Relaxed structures: Cu2MnGeSe4

In Cu2MnGeSe4, every Cu atom was replaced by Li, Ag or Au. Each began in the structure of Cu2MnGeSe4, and the atoms and the lattice relaxed within its symmetry.

Cu2MnGeSe4 (I-42m), spin-polarized, relaxed in HSE06:
{"group": "I-42m", "cell": {"a": 5.721, "c": 11.127}, "sites": [["Cu", "4d", 0, 0.5, 0.25], ["Ge", "2b", 0, 0, 0.5], ["Mn", "2a", 0, 0, 0], ["Se", "8i", 0.2355, 0.2355, 0.6292]]}

Li2MnGeSe4 (I-42m), spin-polarized, relaxed in PBEsol:
{"group": "I-42m", "cell": {"a": 5.629, "c": 11.658}, "sites": [["Ge", "2b", 0, 0, 0.5], ["Li", "4d", 0, 0.5, 0.25], ["Mn", "2a", 0, 0, 0], ["Se", "8i", 0.2404, 0.2404, 0.6212]]}

Li2MnGeSe4 (I-42m), spin-polarized, relaxed in HSE06:
{"group": "I-42m", "cell": {"a": 5.721, "c": 11.711}, "sites": [["Ge", "2b", 0, 0, 0.5], ["Li", "4d", 0, 0.5, 0.25], ["Mn", "2a", 0, 0, 0], ["Se", "8i", 0.2336, 0.2336, 0.6219]]}

Ag2MnGeSe4 (I-42m), spin-polarized, relaxed in r2SCAN:
{"group": "I-42m", "cell": {"a": 5.773, "c": 12.255}, "sites": [["Ag", "4d", 0, 0.5, 0.25], ["Ge", "2b", 0, 0, 0.5], ["Mn", "2a", 0, 0, 0], ["Se", "8i", 0.237, 0.237, 0.6142]]}

Ag2MnGeSe4 (I-42m), spin-polarized, relaxed in PBEsol:
{"group": "I-42m", "cell": {"a": 5.721, "c": 11.991}, "sites": [["Ag", "4d", 0, 0.5, 0.25], ["Ge", "2b", 0, 0, 0.5], ["Mn", "2a", 0, 0, 0], ["Se", "8i", 0.2431, 0.2431, 0.6159]]}

Ag2MnGeSe4 (I-42m), spin-polarized, relaxed in HSE06:
{"group": "I-42m", "cell": {"a": 5.815, "c": 12.276}, "sites": [["Ag", "4d", 0, 0.5, 0.25], ["Ge", "2b", 0, 0, 0.5], ["Mn", "2a", 0, 0, 0], ["Se", "8i", 0.2341, 0.2341, 0.6139]]}

Au2MnGeSe4 (I-42m), spin-polarized, unstable to distortion according to a learned potential, relaxed in PBEsol:
{"group": "I-42m", "cell": {"a": 5.753, "c": 11.745}, "sites": [["Au", "4d", 0, 0.5, 0.25], ["Ge", "2b", 0, 0, 0.5], ["Mn", "2a", 0, 0, 0], ["Se", "8i", 0.2487, 0.2487, 0.6186]]}

Au2MnGeSe4 (I-42m), spin-polarized, unstable to distortion according to a learned potential, relaxed in HSE06:
{"group": "I-42m", "cell": {"a": 5.863, "c": 11.836}, "sites": [["Au", "4d", 0, 0.5, 0.25], ["Ge", "2b", 0, 0, 0.5], ["Mn", "2a", 0, 0, 0], ["Se", "8i", 0.2351, 0.2351, 0.6177]]}
